CrNiB8 (P2/m)

CrNiB8 was modelled from CrFeB8 (P2/m; itself made from CrB4 by substitution) by replacing Fe by Ni.

We optimised the atoms and lattice with plane-wave PBEsol in VASP, keeping the symmetry. For comparison we relaxed it with the machine-learned potential PET-OMat-S.

Computing times, on virtual CPUs of a shared server
Method | k-points | One run
PBEsol (VASP) | 8×12×7 | 2.6 min on 2 CPUs
PET-OMat-S | n/a | under 1 s on 1 CPU
One run is the wall time to compute the 10-atom cell from scratch, at fixed geometry with those k-points, plus any analysis of its bands, orbitals and charges, which differs between methods.

The density of states is a broadened average over interpolated bands, and can be 20% or more from the value at the Fermi level itself. The properties listed below are for a state with no moment on Cr or Ni.

The crystal is monoclinic (P2/m). Its primitive cell in POSCAR format:
CrNiB8
1.0
4.6855 0 -0.0249
0 -2.888 0
0.0576 0 -5.3453
B Cr Ni
8 1 1
Direct
0.6368 0.5 0.8759
0.3632 0.5 0.1241
0.15 0 0.616
0.85 0 0.384
0.7463 0.5 0.1871
0.2537 0.5 0.8129
0.2443 0 0.3043
0.7557 0 0.6957
0.5 0.5 0.5
0 0 0

Property | Method and value
Formation energy (eV/atom) | PBEsol gives −0.165, PET-OMat-S gives −0.124
Volume per atom (Å³) | PBEsol gives 7.23, PET-OMat-S gives 7.37
Bulk modulus (GPa) | PET-OMat-S gives 248
Density of states at E_F (states/eV per atom) | PBEsol gives 0.26

It has no band gap in PBEsol, and the states at the Fermi level are mainly B p, Cr d and Ni d.

At 0 K, PET-OMat-S finds no imaginary vibration in a supercell of 80 atoms.